Ta2Pt2S5Se3 (Pm)

Ta2Pt2S5Se3 was derived from Ta2Mo2S5Se3 (Pm; itself made from MoS2 by substitution) by replacing Mo by Pt.

We optimised the atoms and lattice with plane-wave PBE+D3(BJ) in VASP, keeping the symmetry.

Computing times, on virtual CPUs of a shared server
Method | k-points | One run
PBE+D3(BJ) (VASP) | 6×10×3 | not given
SCAN (GPAW) | 6×10×3 | 7.1 min on 8 CPUs
HSE06 (VASP) | 3×6×2 | not given
One run is the wall time to compute the 12-atom cell from scratch, at fixed geometry with those k-points, plus any analysis of its bands, orbitals and charges, which differs between methods.

An atom moved by 1.1 Å as the cell relaxed, so its bonds may not be those that it was built with. The cell's proportions changed by 39% as it relaxed. A machine-learned potential finds that this structure, once disturbed, distorts and gains at least 78 meV per atom. The density of states is a broadened average over interpolated bands, and can be 20% or more from the value at the Fermi level itself. The formation energy's elemental references include the S8 molecule.

Property | PBE+D3(BJ)
Formation energy (eV/atom) | −0.612
Volume per atom (Å³) | 20.49
Density of states within 0.4 eV of E_F (states/eV per atom) | 0.24

It has no band gap in PBE+D3(BJ), and the states at the Fermi level are mainly Se p and S p.

The crystal is monoclinic (Pm). Its primitive cell in POSCAR format:
Ta2Pt2S5Se3
1.0
5.952 0 0.909
0 3.4627 0
1.9851 0 12.2323
S Se Pt Ta
5 3 2 2
Direct
0.2594 0.5 0.351
0.7062 0.5 0.8434
0.3224 0.5 0.0893
0.1811 0 0.913
0.7947 0 0.1587
0.7695 0.5 0.5976
0.2379 0 0.6387
0.7292 0 0.4028
0.1456 0.5 0.7895
0.3524 0 0.2134
0.9647 0.5 0.2523
0.537 0 0.7501